Relaxed structures: CsBiNb2O7

In CsBiNb2O7, one O atom in 28 (site 4 of 4) was replaced by N, F or P. All runs used one cell of 44 atoms, in which the atoms and the lattice relaxed.

CsBiNb2O7 (Pmc21), relaxed in r2SCAN:
{"group": "Pmc2_1", "cell": {"a": 11.538, "b": 5.418, "c": 5.495}, "sites": [["Bi", "2b", 0.5, 0.223, 0.0588], ["Cs", "2a", 0, 0.2427, 0.0002], ["Nb", "4c", 0.2932, 0.2543, 0.4936], ["O", "2b", 0.5, 0.1774, 0.455], ["O", "4c", 0.1409, 0.2752, 0.497], ["O", "4c", 0.317, 0.0545, 0.1742], ["O", "4c", 0.3409, 0.4665, 0.7628]]}

CsBiNb2O7 (Pmc21), relaxed in PBEsol:
{"group": "Pmc2_1", "cell": {"a": 11.416, "b": 5.392, "c": 5.469}, "sites": [["Bi", "2b", 0.5, 0.2302, 0.0543], ["Cs", "2a", 0, 0.2421, 0.0028], ["Nb", "4c", 0.294, 0.2531, 0.4929], ["O", "2b", 0.5, 0.1756, 0.456], ["O", "4c", 0.14, 0.2813, 0.4984], ["O", "4c", 0.314, 0.0577, 0.1723], ["O", "4c", 0.3443, 0.4645, 0.7646]]}

N substituting for O (site 4 of 4) in CsBiNb2O7 (Pmc21), 1 in 28, spin-polarized, relaxed in r2SCAN:
44
Lattice="0.0046 5.4389 5.5187 -0.0002 -5.4242 5.5042 11.5367 0.005 0.0046" pbc="T T T"
O 3.673 0.347 0.921
O 7.933 0.304 0.967
O 5.799 0.946 2.465
Nb 3.365 1.332 2.663
Nb 8.157 1.394 2.729
O 1.61 1.491 2.701
Cs 11.507 -1.325 2.763
O 9.912 1.509 2.785
Bi 5.831 -1.215 3.079
O 7.874 -0.285 3.719
O 3.655 -0.244 3.739
N 4.026 2.634 4.14
O 3.916 -2.877 4.194
O 7.612 -2.864 4.19
O 7.564 2.563 4.187
O 5.771 -0.959 5.261
O 5.806 4.506 5.304
Cs 11.485 -4.104 5.509
O 1.632 -1.5 5.49
O 9.913 -1.461 5.503
Nb 3.388 -1.376 5.487
Nb 8.156 -1.371 5.486
Cs 0.048 1.319 5.515
O 9.913 3.892 5.51
O 1.593 3.983 5.526
Nb 3.354 4.078 5.525
Nb 8.16 4.059 5.487
Bi 5.829 -4.222 5.803
Bi 5.776 1.191 5.877
O 3.646 0.301 6.485
O 7.863 0.315 6.466
O 7.631 -2.533 6.947
O 3.93 -2.496 6.977
O 3.884 2.911 6.959
O 7.579 2.915 6.959
O 5.751 1 8.019
Nb 3.394 1.381 8.25
Nb 8.146 1.374 8.241
O 9.901 1.52 8.212
Cs 0.006 -1.309 8.276
O 1.636 1.483 8.273
Bi 5.692 -1.332 8.65
O 3.652 -0.304 9.239
O 7.94 -0.247 9.267

N substituting for O (site 4 of 4) in CsBiNb2O7 (Pmc21), 1 in 28, spin-polarized, relaxed in PBEsol:
44
Lattice="-0.0016 5.4046 5.4856 -0.0077 -5.3782 5.4597 11.381 0.0064 -0.0098" pbc="T T T"
O 3.587 0.339 0.93
O 7.869 0.325 0.938
O 5.717 0.924 2.465
Cs 11.362 -1.298 2.743
Nb 3.372 1.352 2.703
Nb 8.035 1.376 2.692
O 1.623 1.602 2.768
O 9.789 1.557 2.758
Bi 5.72 -1.263 2.996
O 3.543 -0.33 3.666
O 7.825 -0.309 3.657
O 3.913 -2.904 4.198
O 7.431 -2.858 4.153
N 4.083 2.504 4.221
O 7.401 2.51 4.181
O 5.676 -0.884 5.203
O 5.713 4.502 5.262
Nb 3.334 -1.354 5.421
Nb 8.028 -1.335 5.423
Nb 8.028 4.061 5.426
Cs 11.355 -4.07 5.489
O 1.581 -1.533 5.465
O 9.783 -1.502 5.461
Cs 0.025 1.317 5.49
O 9.78 3.846 5.462
O 1.588 3.886 5.468
Nb 3.348 4.048 5.469
Bi 5.699 -4.124 5.734
Bi 5.621 1.275 5.743
O 3.535 0.336 6.401
O 7.803 0.346 6.386
O 3.946 -2.468 6.92
O 7.449 -2.485 6.9
O 7.406 2.919 6.903
O 3.896 2.924 6.97
O 5.656 0.992 7.92
Nb 8.004 1.378 8.149
Cs 11.368 -1.258 8.228
Nb 3.34 1.378 8.181
O 1.581 1.533 8.219
O 9.757 1.574 8.167
Bi 5.612 -1.34 8.53
O 3.557 -0.32 9.14
O 7.829 -0.272 9.151

F substituting for O (site 4 of 4) in CsBiNb2O7 (Pmc21), 1 in 28, spin-polarized, relaxed in r2SCAN:
44
Lattice="0.0082 5.4735 5.5567 0.0027 -5.417 5.501 11.5394 0.0058 0.0115" pbc="T T T"
O 3.406 0.272 1.001
O 7.862 0.283 1.004
O 5.711 0.977 2.481
Nb 3.354 1.352 2.596
Cs 0.028 -1.32 2.737
Nb 8.169 1.413 2.745
O 9.923 1.505 2.749
O 1.619 1.551 2.822
Bi 5.741 -1.173 3.096
O 3.705 -0.216 3.775
O 7.856 -0.242 3.778
O 3.919 -2.865 4.194
O 7.63 -2.902 4.243
O 7.643 2.569 4.248
F 3.957 2.516 4.266
O 5.787 -0.976 5.291
O 5.734 4.523 5.323
O 1.622 3.9 5.429
Cs 0.016 -4.082 5.489
O 1.643 -1.44 5.49
Nb 3.403 -1.36 5.473
Nb 8.162 -1.36 5.464
O 9.92 -1.449 5.503
Cs 11.539 1.341 5.529
O 9.93 3.998 5.541
Nb 8.174 4.063 5.503
Nb 3.361 4.161 5.518
Bi 5.973 -4.149 5.815
Bi 5.81 1.178 5.896
O 3.727 0.303 6.544
O 7.858 0.283 6.564
O 3.91 -2.51 7.004
O 7.584 -2.541 6.964
O 7.638 2.935 7.019
O 3.926 2.957 6.971
O 5.79 1.047 8.079
Nb 3.402 1.449 8.239
Cs 0.022 -1.27 8.265
O 1.643 1.531 8.272
Nb 8.183 1.451 8.252
O 9.941 1.533 8.285
Bi 5.818 -1.085 8.644
O 3.677 -0.258 9.284
O 7.855 -0.207 9.322

F substituting for O (site 4 of 4) in CsBiNb2O7 (Pmc21), 1 in 28, spin-polarized, relaxed in PBEsol:
44
Lattice="0.0073 5.4442 5.5312 0.002 -5.3926 5.4803 11.4136 0.0057 0.0099" pbc="T T T"
O 3.36 0.283 0.98
O 7.792 0.29 0.995
O 5.644 0.966 2.484
Nb 3.328 1.342 2.583
Cs 0.03 -1.312 2.738
Nb 8.06 1.399 2.72
O 9.816 1.525 2.737
O 1.593 1.574 2.809
Bi 5.68 -1.211 3.063
O 7.797 -0.256 3.756
O 3.624 -0.23 3.753
O 3.93 -2.864 4.188
O 7.509 -2.9 4.235
O 7.507 2.545 4.236
F 3.939 2.486 4.258
O 5.724 -0.965 5.278
O 5.671 4.499 5.292
Nb 8.067 -1.352 5.436
Nb 3.378 -1.348 5.445
O 1.596 3.851 5.412
Cs 0.012 -4.063 5.481
O 1.616 -1.47 5.475
O 9.827 -1.477 5.483
Cs 11.411 1.329 5.511
O 9.824 3.947 5.527
Nb 3.336 4.135 5.484
Nb 8.066 4.051 5.477
Bi 5.861 -4.101 5.771
Bi 5.766 1.208 5.851
O 3.656 0.314 6.509
O 7.809 0.295 6.527
O 7.465 -2.511 6.948
O 3.91 -2.496 6.98
O 7.506 2.926 6.997
O 3.921 2.951 6.952
O 5.733 1.031 8.048
Cs 0.017 -1.264 8.246
Nb 3.376 1.431 8.199
Nb 8.088 1.439 8.213
O 1.616 1.555 8.248
O 9.847 1.559 8.256
Bi 5.77 -1.12 8.572
O 3.61 -0.267 9.238
O 7.806 -0.226 9.267

P substituting for O (site 4 of 4) in CsBiNb2O7 (Pmc21), 1 in 28, spin-polarized, relaxed in r2SCAN:
44
Lattice="0.0238 5.6075 5.6831 0.0108 -5.4046 5.4833 11.6094 0.0138 0.0361" pbc="T T T"
O 3.826 0.438 0.824
O 8.073 0.273 1.011
O 5.918 0.945 2.459
Nb 3.209 1.23 2.488
O 1.453 1.316 2.539
Cs 11.489 -1.304 2.839
Nb 8.183 1.504 2.858
O 9.939 1.599 2.875
Bi 5.826 -1.133 3.138
O 3.655 -0.275 3.641
O 7.922 -0.197 3.846
O 3.882 -2.838 4.244
O 7.84 -2.835 4.219
P 4.042 2.532 4.342
O 7.655 2.699 4.285
O 5.775 -0.887 5.295
Cs 11.371 -4.061 5.498
O 1.663 -1.252 5.507
O 5.964 4.694 5.472
Nb 3.421 -1.256 5.565
Nb 8.247 -1.262 5.564
O 10 -1.326 5.62
Cs 0.114 1.479 5.601
O 10.019 4.043 5.615
Nb 8.268 4.234 5.663
Bi 6.045 -4.18 5.798
O 1.526 4.326 5.806
Nb 3.283 4.347 5.77
Bi 5.889 1.252 6.059
O 3.77 0.405 6.613
O 7.929 0.318 6.672
O 3.756 -2.452 7.019
O 7.679 -2.518 6.959
O 7.722 3.006 7.079
O 3.844 3.159 7.174
Cs 0.11 -1.21 8.329
O 5.821 1.236 8.259
O 10.021 1.643 8.317
O 1.701 1.614 8.431
Nb 8.265 1.587 8.415
Nb 3.461 1.594 8.466
Bi 5.86 -1.052 8.824
O 3.718 -0.126 9.424
O 8.024 -0.073 9.416

P substituting for O (site 4 of 4) in CsBiNb2O7 (Pmc21), 1 in 28, spin-polarized, relaxed in PBEsol:
44
Lattice="0.0266 5.5628 5.633 0.0072 -5.3847 5.4578 11.4947 0.0207 0.0353" pbc="T T T"
O 3.735 0.484 0.763
O 8.016 0.297 1.01
O 5.819 0.918 2.432
Nb 3.188 1.209 2.476
O 1.431 1.348 2.542
Cs 11.413 -1.299 2.848
Nb 8.09 1.474 2.816
O 9.844 1.612 2.853
Bi 5.76 -1.185 3.092
O 3.578 -0.293 3.623
O 7.861 -0.211 3.811
O 3.89 -2.827 4.225
O 7.715 -2.826 4.209
P 4.051 2.509 4.3
O 7.536 2.674 4.257
O 5.722 -0.88 5.271
O 5.893 4.672 5.423
Cs 11.266 -4.065 5.486
O 1.642 -1.293 5.503
Nb 3.405 -1.264 5.54
Nb 8.155 -1.267 5.524
O 9.91 -1.374 5.581
Cs 0.122 1.453 5.579
O 9.926 3.981 5.579
Nb 8.176 4.215 5.618
Bi 5.932 -4.124 5.736
Nb 3.264 4.308 5.714
O 1.504 4.237 5.759
Bi 5.849 1.272 5.994
O 7.892 0.332 6.621
O 3.71 0.423 6.566
O 7.556 -2.489 6.936
O 3.778 -2.437 7.002
O 7.604 2.998 7.041
O 3.857 3.146 7.126
O 5.776 1.223 8.214
Cs 0.094 -1.231 8.284
Nb 8.177 1.56 8.35
O 9.937 1.664 8.27
Nb 3.439 1.546 8.384
O 1.677 1.621 8.364
Bi 5.829 -1.104 8.729
O 3.648 -0.16 9.342
O 7.98 -0.1 9.346
